Relaxed structures: Lu3Au3Sb4

In Lu3Au3Sb4, one Lu atom in 12 was replaced by Sc or Hf. All runs used one cell of 40 atoms, in which the atoms and the lattice relaxed.

Lu3Au3Sb4 (I-43d), relaxed in r2SCAN:
{"group": "I-43d", "cell": {"a": 9.792}, "sites": [["Au", "12a", 0, 0.25, 0.375], ["Lu", "12b", 0, 0.25, 0.875], ["Sb", "16c", 0.0886, 0.4114, 0.5886]]}

Lu3Au3Sb4 (I-43d), relaxed in PBEsol:
{"group": "I-43d", "cell": {"a": 9.701}, "sites": [["Au", "12a", 0, 0.25, 0.375], ["Lu", "12b", 0, 0.25, 0.875], ["Sb", "16c", 0.0908, 0.4092, 0.5908]]}

Sc substituting for Lu in Lu3Au3Sb4 (I-43d), 1 in 12, relaxed in r2SCAN:
{"group": "P-4", "cell": {"a": 9.775, "c": 9.79}, "sites": [["Au", "1a", 0, 0, 0], ["Au", "1d", 0.5, 0.5, 0.5], ["Au", "2g", 0, 0.5, 0.7503], ["Au", "4h", 0.1244, 0.7537, 0.3765], ["Au", "4h", 0.2496, 0.3753, 0.1256], ["Lu", "1c", 0.5, 0.5, 0], ["Lu", "2g", 0, 0.5, 0.2521], ["Lu", "4h", 0.1251, 0.2499, 0.8752], ["Lu", "4h", 0.2499, 0.6255, 0.6251], ["Sb", "4h", 0.0875, 0.3384, 0.5364], ["Sb", "4h", 0.089, 0.1604, 0.2149], ["Sb", "4h", 0.1615, 0.5889, 0.9639], ["Sb", "4h", 0.3377, 0.5895, 0.2871], ["Sc", "1b", 0, 0, 0.5]]}

Sc substituting for Lu in Lu3Au3Sb4 (I-43d), 1 in 12, relaxed in PBEsol:
{"group": "P-4", "cell": {"a": 9.685, "c": 9.696}, "sites": [["Au", "1a", 0, 0, 0], ["Au", "1d", 0.5, 0.5, 0.5], ["Au", "2g", 0, 0.5, 0.7504], ["Au", "4h", 0.1243, 0.7535, 0.3765], ["Au", "4h", 0.2496, 0.3751, 0.1257], ["Lu", "1c", 0.5, 0.5, 0], ["Lu", "2g", 0, 0.5, 0.2519], ["Lu", "4h", 0.1252, 0.2499, 0.8752], ["Lu", "4h", 0.2499, 0.6252, 0.625], ["Sb", "4h", 0.0899, 0.3406, 0.5342], ["Sb", "4h", 0.0913, 0.1578, 0.2175], ["Sb", "4h", 0.1592, 0.5911, 0.9663], ["Sb", "4h", 0.3399, 0.5917, 0.2848], ["Sc", "1b", 0, 0, 0.5]]}

Hf substituting for Lu in Lu3Au3Sb4 (I-43d), 1 in 12, relaxed in r2SCAN:
{"group": "P-4", "cell": {"a": 9.765, "c": 9.782}, "sites": [["Au", "1a", 0, 0, 0], ["Au", "1d", 0.5, 0.5, 0.5], ["Au", "2g", 0, 0.5, 0.7513], ["Au", "4h", 0.1249, 0.7582, 0.3797], ["Au", "4h", 0.2496, 0.3755, 0.1263], ["Hf", "1b", 0, 0, 0.5], ["Lu", "1c", 0.5, 0.5, 0], ["Lu", "2g", 0, 0.5, 0.253], ["Lu", "4h", 0.1267, 0.2504, 0.8757], ["Lu", "4h", 0.2511, 0.626, 0.6269], ["Sb", "4h", 0.0878, 0.3419, 0.5349], ["Sb", "4h", 0.0901, 0.1574, 0.2183], ["Sb", "4h", 0.1603, 0.5901, 0.9656], ["Sb", "4h", 0.3367, 0.5911, 0.2878]]}

Hf substituting for Lu in Lu3Au3Sb4 (I-43d), 1 in 12, relaxed in PBEsol:
{"group": "P-4", "cell": {"a": 9.676, "c": 9.691}, "sites": [["Au", "1a", 0, 0, 0], ["Au", "1d", 0.5, 0.5, 0.5], ["Au", "2g", 0, 0.5, 0.7509], ["Au", "4h", 0.1247, 0.7569, 0.3789], ["Au", "4h", 0.2497, 0.3751, 0.1261], ["Hf", "1b", 0, 0, 0.5], ["Lu", "1c", 0.5, 0.5, 0], ["Lu", "2g", 0, 0.5, 0.2522], ["Lu", "4h", 0.1266, 0.2503, 0.8757], ["Lu", "4h", 0.251, 0.6257, 0.6264], ["Sb", "4h", 0.0903, 0.3433, 0.5329], ["Sb", "4h", 0.0925, 0.1552, 0.2204], ["Sb", "4h", 0.1581, 0.5919, 0.9675], ["Sb", "4h", 0.339, 0.5927, 0.2854]]}
